Relaxed structures: ScCoPdAl

One point defect at a time was put into ScCoPdAl: Co-on-Al antisite; Co vacancy; Al-on-Pd antisite. The perfect cell has 32 atoms. Its lattice was held, and the atoms relaxed.

ScCoPdAl (F-43m), spin-polarized, relaxed in r2SCAN (VASP):
{"group": "F-43m", "cell": {"a": 6.204}, "sites": [["Al", "4b", 0, 0, 0.5], ["Co", "4d", 0.25, 0.25, 0.75], ["Pd", "4c", 0.25, 0.25, 0.25], ["Sc", "4a", 0, 0, 0]]}

A neutral Co-on-Al antisite in ScCoPdAl (F-43m), 32-atom cell, spin-polarized, relaxed in r2SCAN (VASP):
{"group": "F-43m", "cell": {"a": 12.407}, "sites": [["Al", "4c", 0.25, 0.25, 0.25], ["Al", "24f", 0, 0, 0.2505], ["Co", "4d", 0.25, 0.25, 0.75], ["Co", "16e", 0.1252, 0.1252, 0.1252], ["Co", "16e", 0.1255, 0.1255, 0.6255], ["Pd", "16e", 0.1236, 0.1236, 0.8764], ["Pd", "16e", 0.1252, 0.1252, 0.3748], ["Sc", "4a", 0, 0, 0], ["Sc", "4b", 0, 0, 0.5], ["Sc", "24g", 0.0026, 0.25, 0.75]]}

A neutral Co-on-Al antisite in ScCoPdAl (F-43m), 32-atom cell, spin-polarized, relaxed in PBEsol (VASP):
{"group": "F-43m", "cell": {"a": 12.241}, "sites": [["Al", "4c", 0.25, 0.25, 0.25], ["Al", "24f", 0, 0, 0.2497], ["Co", "4d", 0.25, 0.25, 0.75], ["Co", "16e", 0.1257, 0.1257, 0.1257], ["Co", "16e", 0.1276, 0.1276, 0.6276], ["Pd", "16e", 0.1231, 0.1231, 0.8769], ["Pd", "16e", 0.125, 0.125, 0.375], ["Sc", "4a", 0, 0, 0], ["Sc", "4b", 0, 0, 0.5], ["Sc", "24g", 0.0027, 0.25, 0.75]]}

A neutral Co vacancy in ScCoPdAl (F-43m), 32-atom cell, spin-polarized, relaxed in r2SCAN (VASP):
{"group": "F-43m", "cell": {"a": 12.407}, "sites": [["Al", "16e", 0.1211, 0.1211, 0.8789], ["Al", "16e", 0.1237, 0.1237, 0.3763], ["Co", "4c", 0.25, 0.25, 0.25], ["Co", "24f", 0, 0, 0.2508], ["Pd", "4a", 0, 0, 0], ["Pd", "4b", 0, 0, 0.5], ["Pd", "24g", 0.0026, 0.25, 0.25], ["Sc", "16e", 0.1266, 0.1266, 0.1266], ["Sc", "16e", 0.1294, 0.1294, 0.6294]]}

A neutral Co vacancy in ScCoPdAl (F-43m), 32-atom cell, spin-polarized, relaxed in PBEsol (VASP):
{"group": "F-43m", "cell": {"a": 12.241}, "sites": [["Al", "16e", 0.1221, 0.1221, 0.8779], ["Al", "16e", 0.1244, 0.1244, 0.3756], ["Co", "4c", 0.25, 0.25, 0.25], ["Co", "24f", 0, 0, 0.2503], ["Pd", "4a", 0, 0, 0], ["Pd", "4b", 0, 0, 0.5], ["Pd", "24g", 0.0028, 0.25, 0.25], ["Sc", "16e", 0.1259, 0.1259, 0.1259], ["Sc", "16e", 0.1281, 0.1281, 0.6281]]}
